Magnetic moments of Li3V2SbO6 (C2/m)

The starting structure is that of Na3Mn2SbO6 (C2/m), with Mn replaced by V, and Na replaced by Li.

Method
VASP relaxed the atoms and the lattice in PBE+U, with PBE PAW potentials (Li_sv, O, V_pv, Sb), a 520 eV cutoff, Gaussian smearing of 0.05 eV, U = 3.25 eV on V d and 5×5×5 k-points along the computed cell's own vectors. r2SCAN was run once at that geometry, with no U, from the same starting spins. The spins are collinear and spin–orbit coupling is left out, so no moment has an orbital part. An atom's moment is the part within a sphere round it, so the atoms' moments needn't add up to the cell's. In a test, such moments on V to Ni lay typically 0.2 to 0.4 μB from measured ordered moments. In a test, a search of spin orders like the one below ended with antiparallel spins for three in four known antiferromagnets, and with parallel ones for seven in eight ferromagnets.

Computing times, on virtual CPUs of a shared server
Method | k-points | Work | Runs | Total CPU time
PBE+U (VASP) | 5×5×5 | 1 cell of 12 atoms, relaxed | 7 | 61 min
r2SCAN (VASP) | 5×5×5 | 1 cell of 12 atoms, fixed geometry | 1 | 12 min
A total includes any relaxation, mostly from another method's geometry, and further runs for band edges, spin states, other properties or references, whose cells and meshes can differ.

The PBE+U formation energy is against the pure elements, each relaxed by the same method but with no U on V. It includes the fitted corrections of Wang et al. (2021) that the Materials Project uses: −0.687 eV for each O and −1.700 eV for each V. In a test on known compounds, such values lay typically 0.05 eV per atom from measured enthalpies, and over 0.18 in one case of ten. It doesn't show whether the crystal is stable against other compounds.

Structure
The crystal is monoclinic (C2/m). Its 12-atom cell in fractional coordinates:
a, b, c = 5.377, 5.377, 5.255 Å; α, β, γ = 99.79°, 99.79°, 120.12°
Li 0.5 0.5 0.5
Li 0.8382 0.1618 0.5
Li 0.1618 0.8382 0.5
O 0.7639 0.7639 0.2312
O 0.2361 0.2361 0.7688
O 0.9219 0.61 0.7645
O 0.61 0.9219 0.7645
O 0.39 0.0781 0.2355
O 0.0781 0.39 0.2355
V 0.3328 0.6672 0
V 0.6672 0.3328 0
Sb 0 0 0

Spin moments in μB, in the same order of atoms:
PBE+U: 0.00 0.00 0.00 0.00 0.00 0.00 0.00 0.00 0.00 2.63 −2.63 0.00
r2SCAN: 0.00 0.00 0.00 0.00 0.00 0.00 0.00 0.00 0.00 2.52 −2.52 0.00

Results
Net spin moment of the 12-atom cell: PBE+U gives 0.00 μB, r2SCAN gives 0.00 μB
Formation energy: PBE+U gives −2.203 eV/atom
Volume: PBE+U gives 10.30 Å³ per atom

In PBE+U the state given has antiparallel spins that cancel, and a gap at the computed k-points. Its spins started with sizes of 3 μB on V. The crystal was first relaxed from a start with parallel spins, and two other patterns of signs were then tried at that geometry. The lower lay 123 meV per atom of V below the first state, so it was relaxed in its turn and is the one given. The first had parallel spins, with a net moment of 6.00 μB for this cell. An order that wasn't tried may lie lower. The relaxation kept the symmetry of the atoms and their starting spins. Any distortions of under 0.02 Å were then averaged out.